Relaxed structures: Ni2GeO4

Biaxial strain was applied to Ni2GeO4 in the (001) plane. Positive strain is tensile. Indices refer to the conventional cell of the ordered crystal (Fd-3m). The atoms and the rest of the lattice relaxed, so that the only stress is the imposed one.

Ni2GeO4 (Fd-3m), -0.75% biaxial strain in the (001) plane, spin-polarized, relaxed in r2SCAN (VASP):
{"group": "I4_1/amd", "origin": 2, "cell": {"a": 5.774, "c": 8.287}, "sites": [["Ge", "4a", 0, 0.25, 0.875], ["Ni", "8d", 0, 0, 0.5], ["O", "16h", 0, 0.0002, 0.7486]]}

Ni2GeO4 (Fd-3m), -0.75% biaxial strain in the (001) plane, spin-polarized, relaxed in PBEsol (VASP):
{"group": "I4_1/amd", "origin": 2, "cell": {"a": 5.755, "c": 8.263}, "sites": [["Ge", "4a", 0, 0.25, 0.875], ["Ni", "8d", 0, 0, 0.5], ["O", "16h", 0, 0.002, 0.2528]]}

Ni2GeO4 (Fd-3m), +0.75% biaxial strain in the (001) plane, spin-polarized, relaxed in r2SCAN (VASP):
{"group": "I4_1/amd", "origin": 2, "cell": {"a": 5.861, "c": 8.166}, "sites": [["Ge", "4b", 0, 0.25, 0.375], ["Ni", "8c", 0, 0, 0], ["O", "16h", 0, 0.0015, 0.7492]]}

Ni2GeO4 (Fd-3m), +0.75% biaxial strain in the (001) plane, spin-polarized, relaxed in PBEsol (VASP):
{"group": "I4_1/amd", "origin": 2, "cell": {"a": 5.841, "c": 8.135}, "sites": [["Ge", "4b", 0, 0.25, 0.375], ["Ni", "8c", 0, 0, 0], ["O", "16h", 0, 0.0041, 0.7503]]}

Ni2GeO4 (Fd-3m), +1.5% biaxial strain in the (001) plane, spin-polarized, relaxed in r2SCAN (VASP):
{"group": "I4_1/amd", "origin": 2, "cell": {"a": 5.904, "c": 8.107}, "sites": [["Ge", "4b", 0, 0.25, 0.375], ["Ni", "8c", 0, 0, 0], ["O", "16h", 0, 0.0023, 0.7481]]}

Ni2GeO4 (Fd-3m), +1.5% biaxial strain in the (001) plane, spin-polarized, relaxed in PBEsol (VASP):
{"group": "I4_1/amd", "origin": 2, "cell": {"a": 5.885, "c": 8.071}, "sites": [["Ge", "4b", 0, 0.25, 0.375], ["Ni", "8c", 0, 0, 0], ["O", "16h", 0, 0.0051, 0.749]]}

Ni2GeO4 (Fd-3m), +1.5% biaxial strain in the (001) plane, other dimensions held, spin-polarized, relaxed in r2SCAN (VASP):
{"group": "I4_1/amd", "origin": 2, "cell": {"a": 5.904, "c": 8.227}, "sites": [["Ge", "4b", 0, 0.25, 0.375], ["Ni", "8c", 0, 0, 0], ["O", "16h", 0, 0.0009, 0.7492]]}

Ni2GeO4 (Fd-3m), +1.5% biaxial strain in the (001) plane, other dimensions held, spin-polarized, relaxed in PBEsol (VASP):
{"group": "I4_1/amd", "origin": 2, "cell": {"a": 5.885, "c": 8.2}, "sites": [["Ge", "4b", 0, 0.25, 0.375], ["Ni", "8c", 0, 0, 0], ["O", "16h", 0, 0.0036, 0.7503]]}
